Relaxed structures: Ge3N4

Biaxial strain was applied to Ge3N4 in the (0001) plane. Positive strain is tensile. The atoms and the rest of the lattice relaxed, so that the only stress is the imposed one.

Ge3N4 (P31c), -0.8% biaxial strain in the (0001) plane, relaxed in PBE (VASP):
{"group": "P31c", "cell": {"a": 8.23, "c": 6.031}, "sites": [["Ge", "6c", 0.0818, 0.5097, 0.7278], ["Ge", "6c", 0.0845, 0.8308, 0.0231], ["N", "2a", 0, 0, 0.0246], ["N", "2b", "1/3", "2/3", 0.6645], ["N", "6c", 0.0019, 0.6822, 0.7702], ["N", "6c", 0.0448, 0.388, 0.9992]]}

Ge3N4 (P31c), -1.6% biaxial strain in the (0001) plane, relaxed in PBE (VASP):
{"group": "P31c", "cell": {"a": 8.164, "c": 6.062}, "sites": [["Ge", "6c", 0.0808, 0.5082, 0.772], ["Ge", "6c", 0.0831, 0.8292, 0.4771], ["N", "2a", 0, 0, 0.4753], ["N", "2b", "1/3", "2/3", 0.8365], ["N", "6c", 0.0005, 0.6809, 0.229], ["N", "6c", 0.0448, 0.3876, 0.5013]]}

Ge3N4 (P31c), -2.4% biaxial strain in the (0001) plane, relaxed in PBE (VASP):
{"group": "P31c", "cell": {"a": 8.098, "c": 6.096}, "sites": [["Ge", "6c", 0.0797, 0.5064, 0.7717], ["Ge", "6c", 0.0815, 0.8273, 0.4775], ["N", "2a", 0, 0, 0.475], ["N", "2b", "1/3", "2/3", 0.8372], ["N", "6c", 0.0031, 0.6815, 0.2283], ["N", "6c", 0.0449, 0.3873, 0.5018]]}

Ge3N4 (P31c), -2.4% biaxial strain in the (0001) plane, other dimensions held, relaxed in PBE (VASP):
{"group": "P31c", "cell": {"a": 8.098, "c": 6.001}, "sites": [["Ge", "6c", 0.0806, 0.5076, 0.7737], ["Ge", "6c", 0.0824, 0.8283, 0.4759], ["N", "2a", 0, 0, 0.4721], ["N", "2b", "1/3", "2/3", 0.8418], ["N", "6c", 0.0045, 0.6812, 0.226], ["N", "6c", 0.0445, 0.3864, 0.5031]]}
